Relaxed structures: TiNb7Al4C4

The amount of Ge in TiNb7Al4C4 was varied, by putting it in place of one C atom (site 2 of 4) in cells of 64 and 16 atoms. In each cell the atoms and the lattice relaxed.

TiNb7Al4C4 (P3m1), relaxed in PBEsol (our DFT code):
{"group": "P3m1", "cell": {"a": 3.081, "c": 27.705}, "sites": [["Al", "1b", "1/3", "2/3", 0.3742], ["Al", "1b", "1/3", "2/3", 0.8755], ["Al", "1c", "2/3", "1/3", 0.1264], ["Al", "1c", "2/3", "1/3", 0.6247], ["C", "1a", 0, 0, 0.001], ["C", "1a", 0, 0, 0.2476], ["C", "1a", 0, 0, 0.4993], ["C", "1a", 0, 0, 0.7501], ["Nb", "1b", "1/3", "2/3", 0.0455], ["Nb", "1b", "1/3", "2/3", 0.5439], ["Nb", "1b", "1/3", "2/3", 0.7056], ["Nb", "1c", "2/3", "1/3", 0.2932], ["Nb", "1c", "2/3", "1/3", 0.4548], ["Nb", "1c", "2/3", "1/3", 0.7946], ["Nb", "1c", "2/3", "1/3", 0.9564], ["Ti", "1b", "1/3", "2/3", 0.2072]]}

TiNb7Al4C4 (P3m1), relaxed in LDA (Quantum ESPRESSO):
{"group": "P3m1", "cell": {"a": 3.063, "c": 27.473}, "sites": [["Al", "1b", "1/3", "2/3", 0.374], ["Al", "1b", "1/3", "2/3", 0.8756], ["Al", "1c", "2/3", "1/3", 0.1267], ["Al", "1c", "2/3", "1/3", 0.6247], ["C", "1a", 0, 0, 0.0012], ["C", "1a", 0, 0, 0.2473], ["C", "1a", 0, 0, 0.4992], ["C", "1a", 0, 0, 0.7501], ["Nb", "1b", "1/3", "2/3", 0.0458], ["Nb", "1b", "1/3", "2/3", 0.5439], ["Nb", "1b", "1/3", "2/3", 0.7054], ["Nb", "1c", "2/3", "1/3", 0.2932], ["Nb", "1c", "2/3", "1/3", 0.4545], ["Nb", "1c", "2/3", "1/3", 0.7948], ["Nb", "1c", "2/3", "1/3", 0.9564], ["Ti", "1b", "1/3", "2/3", 0.207]]}

TiNb7Al4C4 (P3m1), relaxed in r2SCAN+SOC (our DFT code):
{"group": "P3m1", "cell": {"a": 3.095, "c": 27.903}, "sites": [["Al", "1b", "1/3", "2/3", 0.3741], ["Al", "1b", "1/3", "2/3", 0.8755], ["Al", "1c", "2/3", "1/3", 0.1264], ["Al", "1c", "2/3", "1/3", 0.6247], ["C", "1a", 0, 0, 0.001], ["C", "1a", 0, 0, 0.2475], ["C", "1a", 0, 0, 0.4993], ["C", "1a", 0, 0, 0.7501], ["Nb", "1b", "1/3", "2/3", 0.0457], ["Nb", "1b", "1/3", "2/3", 0.544], ["Nb", "1b", "1/3", "2/3", 0.7054], ["Nb", "1c", "2/3", "1/3", 0.2935], ["Nb", "1c", "2/3", "1/3", 0.4546], ["Nb", "1c", "2/3", "1/3", 0.7948], ["Nb", "1c", "2/3", "1/3", 0.9562], ["Ti", "1b", "1/3", "2/3", 0.2071]]}

TiNb7Al4C4 (P3m1), relaxed in HSE06 (our DFT code):
{"group": "P3m1", "cell": {"a": 3.088, "c": 27.723}, "sites": [["Al", "1b", "1/3", "2/3", 0.3745], ["Al", "1b", "1/3", "2/3", 0.8753], ["Al", "1c", "2/3", "1/3", 0.1261], ["Al", "1c", "2/3", "1/3", 0.6248], ["C", "1a", 0, 0, 0.0008], ["C", "1a", 0, 0, 0.2475], ["C", "1a", 0, 0, 0.4995], ["C", "1a", 0, 0, 0.75], ["Nb", "1b", "1/3", "2/3", 0.0451], ["Nb", "1b", "1/3", "2/3", 0.5437], ["Nb", "1b", "1/3", "2/3", 0.7058], ["Nb", "1c", "2/3", "1/3", 0.2935], ["Nb", "1c", "2/3", "1/3", 0.4553], ["Nb", "1c", "2/3", "1/3", 0.7942], ["Nb", "1c", "2/3", "1/3", 0.9565], ["Ti", "1b", "1/3", "2/3", 0.2075]]}

TiNb7Al4C4 (P3m1), relaxed in HISS (our DFT code):
{"group": "P3m1", "cell": {"a": 3.077, "c": 27.699}, "sites": [["Al", "1b", "1/3", "2/3", 0.3744], ["Al", "1b", "1/3", "2/3", 0.8753], ["Al", "1c", "2/3", "1/3", 0.1262], ["Al", "1c", "2/3", "1/3", 0.6247], ["C", "1a", 0, 0, 0.0009], ["C", "1a", 0, 0, 0.2472], ["C", "1a", 0, 0, 0.4995], ["C", "1a", 0, 0, 0.75], ["Nb", "1b", "1/3", "2/3", 0.0451], ["Nb", "1b", "1/3", "2/3", 0.5436], ["Nb", "1b", "1/3", "2/3", 0.7058], ["Nb", "1c", "2/3", "1/3", 0.2935], ["Nb", "1c", "2/3", "1/3", 0.4553], ["Nb", "1c", "2/3", "1/3", 0.7942], ["Nb", "1c", "2/3", "1/3", 0.9566], ["Ti", "1b", "1/3", "2/3", 0.2075]]}

Ge substituting for C (site 2 of 4) in TiNb7Al4C4 (P3m1), 6.25% Ge, relaxed in r2SCAN (our DFT code):
{"group": "P3m1", "cell": {"a": 6.239, "c": 27.903}, "sites": [["Al", "1b", "1/3", "2/3", 0.1213], ["Al", "1b", "1/3", "2/3", 0.6256], ["Al", "1c", "2/3", "1/3", 0.3779], ["Al", "1c", "2/3", "1/3", 0.8747], ["Al", "3d", 0.1666, 0.3332, 0.8747], ["Al", "3d", 0.169, 0.3381, 0.376], ["Al", "3d", 0.3333, 0.1666, 0.6256], ["Al", "3d", 0.3463, 0.1731, 0.1248], ["C", "1a", 0, 0, 0.501], ["C", "1a", 0, 0, 0.7501], ["C", "1a", 0, 0, 0.9993], ["C", "3d", 0, 0.5, 0.7501], ["C", "3d", 0.001, 0.5005, 0.9994], ["C", "3d", 0.5001, 0.0002, 0.2487], ["C", "3d", 0.5002, 0.0004, 0.5009], ["Ge", "1a", 0, 0, 0.2437], ["Nb", "1b", "1/3", "2/3", 0.2942], ["Nb", "1b", "1/3", "2/3", 0.4568], ["Nb", "1b", "1/3", "2/3", 0.7946], ["Nb", "1b", "1/3", "2/3", 0.9548], ["Nb", "1c", "2/3", "1/3", 0.0431], ["Nb", "1c", "2/3", "1/3", 0.5455], ["Nb", "1c", "2/3", "1/3", 0.7056], ["Nb", "3d", 0.1659, 0.3318, 0.044], ["Nb", "3d", 0.1666, 0.3333, 0.5455], ["Nb", "3d", 0.1667, 0.3333, 0.7056], ["Nb", "3d", 0.3327, 0.1664, 0.4564], ["Nb", "3d", 0.3331, 0.1666, 0.9547], ["Nb", "3d", 0.3333, 0.1667, 0.7946], ["Nb", "3d", 0.3521, 0.176, 0.2973], ["Ti", "1c", "2/3", "1/3", 0.2081], ["Ti", "3d", 0.1854, 0.3709, 0.2028]]}

Ge substituting for C (site 2 of 4) in TiNb7Al4C4 (P3m1), 6.25% Ge, relaxed in PBEsol (our DFT code):
{"group": "P3m1", "cell": {"a": 6.21, "c": 27.708}, "sites": [["Al", "1b", "1/3", "2/3", 0.1211], ["Al", "1b", "1/3", "2/3", 0.6256], ["Al", "1c", "2/3", "1/3", 0.378], ["Al", "1c", "2/3", "1/3", 0.8746], ["Al", "3d", 0.1666, 0.3333, 0.8746], ["Al", "3d", 0.1686, 0.3371, 0.3761], ["Al", "3d", 0.3333, 0.1666, 0.6256], ["Al", "3d", 0.3436, 0.1718, 0.1249], ["C", "1a", 0, 0, 0.5011], ["C", "1a", 0, 0, 0.7501], ["C", "1a", 0, 0, 0.9992], ["C", "3d", 0.0008, 0.5004, 0.9993], ["C", "3d", 0.5, 0, 0.7501], ["C", "3d", 0.5002, 0.0003, 0.501], ["C", "3d", 0.5002, 0.0004, 0.2489], ["Ge", "1a", 0, 0, 0.2433], ["Nb", "1b", "1/3", "2/3", 0.2941], ["Nb", "1b", "1/3", "2/3", 0.457], ["Nb", "1b", "1/3", "2/3", 0.7944], ["Nb", "1b", "1/3", "2/3", 0.955], ["Nb", "1c", "2/3", "1/3", 0.043], ["Nb", "1c", "2/3", "1/3", 0.5454], ["Nb", "1c", "2/3", "1/3", 0.7058], ["Nb", "3d", 0.1659, 0.3319, 0.0437], ["Nb", "3d", 0.1666, 0.3333, 0.7059], ["Nb", "3d", 0.1667, 0.3333, 0.5454], ["Nb", "3d", 0.3328, 0.1664, 0.4567], ["Nb", "3d", 0.3332, 0.1666, 0.9548], ["Nb", "3d", 0.3333, 0.1666, 0.7944], ["Nb", "3d", 0.3522, 0.1761, 0.2971], ["Ti", "1c", "2/3", "1/3", 0.2082], ["Ti", "3d", 0.1862, 0.3724, 0.2029]]}

Ge substituting for C (site 2 of 4) in TiNb7Al4C4 (P3m1), 6.25% Ge, relaxed in r2SCAN+SOC (our DFT code):
{"group": "P3m1", "cell": {"a": 6.24, "c": 27.9}, "sites": [["Al", "1b", "1/3", "2/3", 0.1213], ["Al", "1b", "1/3", "2/3", 0.6256], ["Al", "1c", "2/3", "1/3", 0.3779], ["Al", "1c", "2/3", "1/3", 0.8746], ["Al", "3d", 0.1666, 0.3332, 0.8747], ["Al", "3d", 0.1691, 0.3381, 0.376], ["Al", "3d", 0.3333, 0.1666, 0.6256], ["Al", "3d", 0.3462, 0.1731, 0.1248], ["C", "1a", 0, 0, 0.501], ["C", "1a", 0, 0, 0.7501], ["C", "1a", 0, 0, 0.9993], ["C", "3d", 0, 0.5, 0.7501], ["C", "3d", 0.001, 0.5005, 0.9994], ["C", "3d", 0.5001, 0.0002, 0.2487], ["C", "3d", 0.5002, 0.0004, 0.501], ["Ge", "1a", 0, 0, 0.2437], ["Nb", "1b", "1/3", "2/3", 0.2942], ["Nb", "1b", "1/3", "2/3", 0.4568], ["Nb", "1b", "1/3", "2/3", 0.7946], ["Nb", "1b", "1/3", "2/3", 0.9548], ["Nb", "1c", "2/3", "1/3", 0.0431], ["Nb", "1c", "2/3", "1/3", 0.5455], ["Nb", "1c", "2/3", "1/3", 0.7056], ["Nb", "3d", 0.1659, 0.3318, 0.044], ["Nb", "3d", 0.1666, 0.3333, 0.5455], ["Nb", "3d", 0.1667, 0.3333, 0.7056], ["Nb", "3d", 0.3327, 0.1664, 0.4564], ["Nb", "3d", 0.3332, 0.1666, 0.9547], ["Nb", "3d", 0.3333, 0.1666, 0.7946], ["Nb", "3d", 0.352, 0.176, 0.2973], ["Ti", "1c", "2/3", "1/3", 0.2081], ["Ti", "3d", 0.1854, 0.3709, 0.2028]]}

Ge substituting for C (site 2 of 4) in TiNb7Al4C4 (P3m1), 6.25% Ge, relaxed in HSE06 (our DFT code):
{"group": "P3m1", "cell": {"a": 6.215, "c": 27.762}, "sites": [["Al", "1b", "1/3", "2/3", 0.121], ["Al", "1b", "1/3", "2/3", 0.6256], ["Al", "1c", "2/3", "1/3", 0.378], ["Al", "1c", "2/3", "1/3", 0.8746], ["Al", "3d", 0.1666, 0.3332, 0.8746], ["Al", "3d", 0.1689, 0.3378, 0.3761], ["Al", "3d", 0.3332, 0.1666, 0.6256], ["Al", "3d", 0.3447, 0.1723, 0.1248], ["C", "1a", 0, 0, 0.5011], ["C", "1a", 0, 0, 0.7501], ["C", "1a", 0, 0, 0.9992], ["C", "3d", 0, 0.5, 0.2486], ["C", "3d", 0, 0.5, 0.7501], ["C", "3d", 0.0009, 0.5005, 0.9993], ["C", "3d", 0.5002, 0.0004, 0.501], ["Ge", "1a", 0, 0, 0.2437], ["Nb", "1b", "1/3", "2/3", 0.2943], ["Nb", "1b", "1/3", "2/3", 0.4571], ["Nb", "1b", "1/3", "2/3", 0.7943], ["Nb", "1b", "1/3", "2/3", 0.955], ["Nb", "1c", "2/3", "1/3", 0.0429], ["Nb", "1c", "2/3", "1/3", 0.5453], ["Nb", "1c", "2/3", "1/3", 0.7059], ["Nb", "3d", 0.1659, 0.3318, 0.0436], ["Nb", "3d", 0.1666, 0.3333, 0.5453], ["Nb", "3d", 0.1666, 0.3333, 0.7059], ["Nb", "3d", 0.3327, 0.1664, 0.4568], ["Nb", "3d", 0.3332, 0.1666, 0.9549], ["Nb", "3d", 0.3333, 0.1667, 0.7943], ["Nb", "3d", 0.3524, 0.1762, 0.2971], ["Ti", "1c", "2/3", "1/3", 0.2082], ["Ti", "3d", 0.1857, 0.3714, 0.2031]]}

Ge substituting for C (site 2 of 4) in TiNb7Al4C4 (P3m1), 6.25% Ge, relaxed in HISS (our DFT code):
{"group": "P3m1", "cell": {"a": 6.193, "c": 27.732}, "sites": [["Al", "1b", "1/3", "2/3", 0.1212], ["Al", "1b", "1/3", "2/3", 0.6256], ["Al", "1c", "2/3", "1/3", 0.3779], ["Al", "1c", "2/3", "1/3", 0.8747], ["Al", "3d", 0.1666, 0.3331, 0.8747], ["Al", "3d", 0.1687, 0.3375, 0.376], ["Al", "3d", 0.3333, 0.1666, 0.6256], ["Al", "3d", 0.3453, 0.1726, 0.1249], ["C", "1a", 0, 0, 0.5011], ["C", "1a", 0, 0, 0.7501], ["C", "1a", 0, 0, 0.9993], ["C", "3d", 0, 0.5, 0.7501], ["C", "3d", 0.0002, 0.5001, 0.2482], ["C", "3d", 0.001, 0.5005, 0.9994], ["C", "3d", 0.5002, 0.0003, 0.501], ["Ge", "1a", 0, 0, 0.2437], ["Nb", "1b", "1/3", "2/3", 0.2942], ["Nb", "1b", "1/3", "2/3", 0.4571], ["Nb", "1b", "1/3", "2/3", 0.7943], ["Nb", "1b", "1/3", "2/3", 0.9551], ["Nb", "1c", "2/3", "1/3", 0.043], ["Nb", "1c", "2/3", "1/3", 0.5452], ["Nb", "1c", "2/3", "1/3", 0.706], ["Nb", "3d", 0.1658, 0.3317, 0.0437], ["Nb", "3d", 0.1667, 0.3333, 0.706], ["Nb", "3d", 0.1667, 0.3333, 0.5453], ["Nb", "3d", 0.3327, 0.1664, 0.4568], ["Nb", "3d", 0.3331, 0.1666, 0.955], ["Nb", "3d", 0.3333, 0.1667, 0.7943], ["Nb", "3d", 0.3524, 0.1762, 0.297], ["Ti", "1c", "2/3", "1/3", 0.2081], ["Ti", "3d", 0.1853, 0.3706, 0.2032]]}

Ge substituting for C (site 2 of 4) in TiNb7Al4C4 (P3m1), 25% Ge, relaxed in r2SCAN (our DFT code):
16
Lattice="3.076 0 0 -1.538 2.6639 0 0 0 29.7311" pbc="T T T"
Nb 0 1.776 0.859
Al 1.538 0.888 3.128
Ti 0 1.776 5.28
Ge 0 0 7.406
Nb 1.538 0.888 9.536
Al 0 1.776 11.749
Nb 1.538 0.888 14.017
C 0 0 15.27
Nb 0 1.776 16.528
Al 1.538 0.888 18.79
Nb 0 1.776 21.05
C 0 0 22.305
Nb 1.538 0.888 23.561
Al 0 1.776 25.82
Nb 1.538 0.888 28.078
C 0 0 29.337

Ge substituting for C (site 2 of 4) in TiNb7Al4C4 (P3m1), 25% Ge, relaxed in PBEsol (our DFT code):
16
Lattice="3.0613 0 0 -1.5307 2.6512 0 0 0 29.5168" pbc="T T T"
Nb 0 1.767 0.851
Al 1.531 0.884 3.111
Ti 0 1.767 5.253
Ge 0 0 7.352
Nb 1.531 0.884 9.461
Al 0 1.767 11.659
Nb 1.531 0.884 13.916
C 0 0 15.157
Nb 0 1.767 16.401
Al 1.531 0.884 18.652
Nb 0 1.767 20.901
C 0 0 22.144
Nb 1.531 0.884 23.386
Al 0 1.767 25.636
Nb 1.531 0.884 27.883
C 0 0 29.129

Ge substituting for C (site 2 of 4) in TiNb7Al4C4 (P3m1), 25% Ge, relaxed in LDA (Quantum ESPRESSO):
16
Lattice="3.0449 0 0 -1.5225 2.637 0 0 0 29.2333" pbc="T T T"
Nb 0 1.758 0.861
Al 1.522 0.879 3.099
Ti 0 1.758 5.213
Ge 0 0 7.272
Nb 1.522 0.879 9.356
Al 0 1.758 11.531
Nb 1.522 0.879 13.767
C 0 0 15.001
Nb 0 1.758 16.24
Al 1.522 0.879 18.468
Nb 0 1.758 20.696
C 0 0 21.932
Nb 1.522 0.879 23.168
Al 0 1.758 25.395
Nb 1.522 0.879 27.622
C 0 0 28.861

Ge substituting for C (site 2 of 4) in TiNb7Al4C4 (P3m1), 25% Ge, relaxed in r2SCAN+SOC (our DFT code):
16
Lattice="3.0763 0 0 -1.5382 2.6642 0 0 0 29.7269" pbc="T T T"
Nb 0 1.776 0.859
Al 1.538 0.888 3.129
Ti 0 1.776 5.281
Ge 0 0 7.405
Nb 1.538 0.888 9.534
Al 0 1.776 11.747
Nb 1.538 0.888 14.015
C 0 0 15.268
Nb 0 1.776 16.526
Al 1.538 0.888 18.787
Nb 0 1.776 21.047
C 0 0 22.302
Nb 1.538 0.888 23.557
Al 0 1.776 25.816
Nb 1.538 0.888 28.074
C 0 0 29.333

Ge substituting for C (site 2 of 4) in TiNb7Al4C4 (P3m1), 25% Ge, relaxed in HSE06 (our DFT code):
16
Lattice="3.0669 0 0 -1.5335 2.6561 0 0 0 29.6034" pbc="T T T"
Nb 0 1.771 0.822
Al 1.533 0.885 3.095
Ti 0 1.771 5.238
Ge 0 0 7.382
Nb 1.533 0.885 9.51
Al 0 1.771 11.717
Nb 1.533 0.885 13.988
C 0 0 15.221
Nb 0 1.771 16.459
Al 1.533 0.885 18.719
Nb 0 1.771 20.976
C 0 0 22.209
Nb 1.533 0.885 23.444
Al 0 1.771 25.699
Nb 1.533 0.885 27.954
C 0 0 29.193

Ge substituting for C (site 2 of 4) in TiNb7Al4C4 (P3m1), 25% Ge, relaxed in HISS (our DFT code):
16
Lattice="3.0536 0 0 -1.5268 2.6445 0 0 0 29.6273" pbc="T T T"
Nb 0 1.763 0.817
Al 1.527 0.881 3.098
Ti 0 1.763 5.236
Ge 0 0 7.385
Nb 1.527 0.881 9.523
Al 0 1.763 11.733
Nb 1.527 0.881 14.006
C 0 0 15.238
Nb 0 1.763 16.477
Al 1.527 0.881 18.736
Nb 0 1.763 20.994
C 0 0 22.226
Nb 1.527 0.881 23.46
Al 0 1.763 25.717
Nb 1.527 0.881 27.974
C 0 0 29.213
